Relaxed structures: RuPtP

Biaxial strain was applied to RuPtP in the (110) plane. Positive strain is tensile. The atoms and the rest of the lattice relaxed, so that the only stress is the imposed one.

RuPtP (F-43m), relaxed in PBEsol (Quantum ESPRESSO):
{"group": "F-43m", "cell": {"a": 5.545}, "sites": [["P", "4d", 0.25, 0.25, 0.75], ["Pt", "4b", 0, 0, 0.5], ["Ru", "4a", 0, 0, 0]]}

RuPtP (F-43m), -1% biaxial strain in the (110) plane, relaxed in r2SCAN (VASP):
{"group": "Imm2", "cell": {"a": 3.901, "b": 3.982, "c": 5.518}, "sites": [["P", "2b", 0, 0.5, 0.7493], ["Pt", "2a", 0, 0, 0.5009], ["Ru", "2a", 0, 0, 0.9998]]}

RuPtP (F-43m), -1% biaxial strain in the (110) plane, relaxed in PBEsol (Quantum ESPRESSO):
{"group": "Imm2", "cell": {"a": 3.882, "b": 3.962, "c": 5.49}, "sites": [["P", "2b", 0, 0.5, 0.7494], ["Pt", "2a", 0, 0, 0.5009], ["Ru", "2a", 0, 0, 0.9997]]}

RuPtP (F-43m), -0.5% biaxial strain in the (110) plane, relaxed in r2SCAN (VASP):
{"group": "Imm2", "cell": {"a": 3.921, "b": 3.962, "c": 5.545}, "sites": [["P", "2b", 0, 0.5, 0.7497], ["Pt", "2a", 0, 0, 0.5004], ["Ru", "2a", 0, 0, 0.9999]]}

RuPtP (F-43m), -0.5% biaxial strain in the (110) plane, relaxed in PBEsol (Quantum ESPRESSO):
{"group": "Imm2", "cell": {"a": 3.901, "b": 3.942, "c": 5.517}, "sites": [["P", "2b", 0, 0.5, 0.7497], ["Pt", "2a", 0, 0, 0.5004], ["Ru", "2a", 0, 0, 0.9999]]}

RuPtP (F-43m), +0.5% biaxial strain in the (110) plane, relaxed in r2SCAN (VASP):
{"group": "Imm2", "cell": {"a": 3.92, "b": 3.961, "c": 5.601}, "sites": [["P", "2b", 0, 0.5, 0.7497], ["Pt", "2a", 0, 0, 0.5004], ["Ru", "2a", 0, 0, 0.9999]]}

RuPtP (F-43m), +0.5% biaxial strain in the (110) plane, relaxed in PBEsol (Quantum ESPRESSO):
{"group": "Imm2", "cell": {"a": 3.9, "b": 3.94, "c": 5.573}, "sites": [["P", "2b", 0, 0.5, 0.7497], ["Pt", "2a", 0, 0, 0.5004], ["Ru", "2a", 0, 0, 0.9999]]}

RuPtP (F-43m), +1% biaxial strain in the (110) plane, relaxed in r2SCAN (VASP):
{"group": "Imm2", "cell": {"a": 3.9, "b": 3.98, "c": 5.629}, "sites": [["P", "2b", 0, 0.5, 0.7493], ["Pt", "2a", 0, 0, 0.5008], ["Ru", "2a", 0, 0, 0.9999]]}

RuPtP (F-43m), +1% biaxial strain in the (110) plane, relaxed in PBEsol (Quantum ESPRESSO):
{"group": "Imm2", "cell": {"a": 3.88, "b": 3.96, "c": 5.6}, "sites": [["P", "2b", 0, 0.5, 0.7494], ["Pt", "2a", 0, 0, 0.5008], ["Ru", "2a", 0, 0, 0.9998]]}

RuPtP (F-43m), +1% biaxial strain in the (110) plane, other dimensions held, relaxed in r2SCAN (VASP):
{"group": "Imm2", "cell": {"a": 3.941, "b": 3.98, "c": 5.629}, "sites": [["P", "2b", 0, 0.5, 0.7496], ["Pt", "2a", 0, 0, 0.5004], ["Ru", "2a", 0, 0, 0]]}

RuPtP (F-43m), +1% biaxial strain in the (110) plane, other dimensions held, relaxed in PBEsol (Quantum ESPRESSO):
{"group": "Imm2", "cell": {"a": 3.921, "b": 3.96, "c": 5.6}, "sites": [["P", "2b", 0, 0.5, 0.7497], ["Pt", "2a", 0, 0, 0.5004], ["Ru", "2a", 0, 0, 0.9999]]}
